Relaxed structures: K3BP2

In K3BP2, one P atom in 8 was replaced by Se or Sb. All runs used one cell of 24 atoms, in which the atoms and the lattice relaxed.

K3BP2 (C2/c), relaxed in HSE06:
{"group": "C2/c", "cell": {"a": 9.451, "b": 8.907, "c": 8.926, "beta": 110.59}, "sites": [["B", "4e", 0, 0.2181, 0.75], ["K", "4e", 0, 0.1502, 0.25], ["K", "8f", 0.2023, 0.45, 0.9814], ["P", "8f", 0.13, 0.2225, 0.6478]]}

K3BP2 (C2/c), relaxed in HSEsol:
{"group": "C2/c", "cell": {"a": 9.291, "b": 8.792, "c": 8.866, "beta": 110.88}, "sites": [["B", "4e", 0, 0.2175, 0.75], ["K", "4e", 0, 0.1506, 0.25], ["K", "8f", 0.2028, 0.4494, 0.982], ["P", "8f", 0.1305, 0.222, 0.6462]]}

Se substituting for P in K3BP2 (C2/c), 1 in 8, spin-polarized, relaxed in HSE06:
24
Lattice="0.0762 9.0392 -0.0115 -9.4017 -0.0809 -0.0003 1.4221 -4.5171 8.3471" pbc="T T T"
K -6.713 0.375 0.174
K -1.969 5.016 0.217
P -3.954 2.524 1.193
P -8.614 6.979 1.294
K -0.757 1.374 2.045
K -5.492 5.844 2.047
B -5.501 2.517 2.055
B -0.771 7.081 2.131
P -7.035 2.431 2.93
P -2.338 6.998 2.951
K -4.232 0.531 3.98
K 0.301 4.883 4.006
K -8.242 -0.562 4.372
K -3.645 4.057 4.35
Se -5.484 -2.316 5.378
P -0.916 1.964 5.379
B -7.149 -3.015 6.146
K -2.304 -1.337 6.257
B -2.445 1.973 6.273
K -7.203 2.846 6.3
P 0.823 -2.441 7.109
P -3.981 2.041 7.145
K -6.008 -0.562 8.132
K -1.214 4.096 8.159

Se substituting for P in K3BP2 (C2/c), 1 in 8, spin-polarized, relaxed in PBEsol:
24
Lattice="0.073 8.9191 -0.0058 -9.257 -0.0777 0.0295 1.3747 -4.452 8.2468" pbc="T T T"
K -6.588 0.375 0.198
K -1.945 4.965 0.233
P -3.866 2.482 1.169
P -8.484 6.919 1.303
K -0.746 1.36 2.025
B -5.413 2.5 2.042
K -5.436 5.757 2.056
B -0.784 7.009 2.125
P -6.947 2.433 2.933
P -2.353 6.9 2.952
K -4.172 0.539 3.948
K 0.256 4.821 3.954
K -8.117 -0.544 4.344
K -3.611 3.983 4.314
Se -5.386 -2.296 5.327
P -0.904 1.924 5.304
B -7.053 -2.958 6.088
K -2.276 -1.301 6.193
B -2.428 1.937 6.215
K -7.111 2.817 6.255
P 0.776 -2.427 7.033
P -3.961 2.003 7.103
K -5.937 -0.552 8.047
K -1.226 4.028 8.083

Se substituting for P in K3BP2 (C2/c), 1 in 8, spin-polarized, relaxed in HSEsol:
24
Lattice="0.0812 8.9262 -0.0206 -9.2525 -0.0863 0.0303 1.3693 -4.4679 8.2711" pbc="T T T"
K -6.595 0.362 0.195
K -1.944 4.954 0.206
P -3.879 2.487 1.173
P -8.474 6.892 1.293
K -0.747 1.355 2.02
B -5.413 2.489 2.048
K -5.408 5.765 2.047
B -0.77 6.991 2.11
P -6.934 2.413 2.938
P -2.327 6.9 2.937
K -4.165 0.527 3.953
K 0.278 4.823 3.971
K -3.623 3.992 4.325
K -8.125 -0.565 4.36
Se -5.412 -2.281 5.335
P -0.915 1.931 5.305
B -7.043 -2.992 6.137
K -2.293 -1.325 6.206
B -2.425 1.933 6.219
K -7.105 2.78 6.267
P 0.773 -2.416 7.044
P -3.944 1.987 7.11
K -5.928 -0.565 8.081
K -1.208 4.025 8.088

Sb substituting for P in K3BP2 (C2/c), 1 in 8, relaxed in HSE06:
24
Lattice="-0.0624 9.0195 0.0444 -9.6153 0.066 -0.0791 1.595 -4.4787 8.4102" pbc="T T T"
K -6.755 0.4 0.208
K -2.056 5.044 0.181
P -8.904 7.022 1.165
P -4.078 2.584 1.286
K -5.572 5.823 1.972
K -0.846 1.369 2.112
B -5.664 2.589 2.082
B -0.832 7.074 2.106
P -7.252 2.511 2.862
P -2.379 7.12 2.972
K -4.37 0.564 3.99
K 0.451 4.983 4.049
K -8.512 -0.366 4.256
K -3.459 4.093 4.316
Sb -5.657 -2.505 5.364
P -0.843 2.074 5.457
K -7.181 3.117 6.218
K -2.431 -1.219 6.333
B -2.401 2.022 6.3
B -7.488 -2.456 6.381
P -3.963 2.048 7.133
P 0.583 -2.358 7.243
K -6.079 -0.372 8.256
K -1.304 4.119 8.264

Sb substituting for P in K3BP2 (C2/c), 1 in 8, relaxed in PBEsol:
24
Lattice="-0.0493 8.8781 0.0415 -9.4517 0.052 -0.0317 1.5209 -4.409 8.3104" pbc="T T T"
K -6.642 0.4 0.235
K -2.012 4.963 0.185
P -8.726 6.912 1.197
P -3.991 2.543 1.263
K -5.49 5.734 1.967
K -0.835 1.343 2.09
B -5.571 2.557 2.082
B -0.824 6.972 2.092
P -7.154 2.477 2.885
P -2.377 7.006 2.96
K -4.318 0.56 3.967
K 0.419 4.912 4.014
K -8.378 -0.38 4.259
K -3.414 4.008 4.263
Sb -5.556 -2.484 5.315
P -0.833 2.024 5.392
B -2.394 1.973 6.241
K -7.097 3.066 6.198
B -7.376 -2.451 6.346
K -2.409 -1.204 6.266
P -3.961 2.003 7.076
P 0.527 -2.341 7.175
K -6.023 -0.384 8.192
K -1.326 4.045 8.183

Sb substituting for P in K3BP2 (C2/c), 1 in 8, relaxed in r2SCAN:
24
Lattice="-0.0416 8.969 0.0424 -9.4921 0.0438 0.025 1.4731 -4.4528 8.4439" pbc="T T T"
K -2.047 5.009 0.2
K -6.693 0.401 0.271
P -4.046 2.561 1.31
P -8.8 6.976 1.253
K -5.526 5.803 2.043
K -0.855 1.367 2.134
B -0.831 7.034 2.126
B -5.607 2.567 2.153
P -7.171 2.487 2.98
P -2.356 7.066 3.031
K -4.333 0.558 4.064
K 0.407 4.957 4.075
K -8.471 -0.391 4.375
K -3.484 4.045 4.358
Sb -5.641 -2.502 5.438
P -0.901 2.048 5.484
K -7.163 3.078 6.342
K -2.455 -1.226 6.391
B -2.439 2 6.364
B -7.443 -2.47 6.499
P -3.98 2.021 7.234
P 0.525 -2.363 7.305
K -1.347 4.083 8.333
K -6.071 -0.39 8.372

Sb substituting for P in K3BP2 (C2/c), 1 in 8, relaxed in HSEsol:
24
Lattice="-0.055 8.9004 0.0439 -9.4422 0.0582 -0.0301 1.5208 -4.4188 8.3352" pbc="T T T"
K -6.64 0.399 0.235
K -2.027 4.98 0.184
P -8.733 6.925 1.193
P -4 2.551 1.275
K -5.486 5.756 1.983
K -0.842 1.357 2.101
B -5.569 2.557 2.092
B -0.823 6.983 2.095
P -7.141 2.477 2.894
P -2.357 7.028 2.973
K -4.308 0.561 3.984
K 0.424 4.92 4.02
K -8.387 -0.375 4.265
K -3.422 4.029 4.285
Sb -5.569 -2.483 5.335
P -0.844 2.04 5.405
K -7.087 3.064 6.212
K -2.414 -1.207 6.289
B -2.39 1.99 6.261
B -7.376 -2.438 6.368
P -3.939 2.014 7.106
P 0.536 -2.332 7.2
K -6.006 -0.379 8.223
K -1.317 4.06 8.21
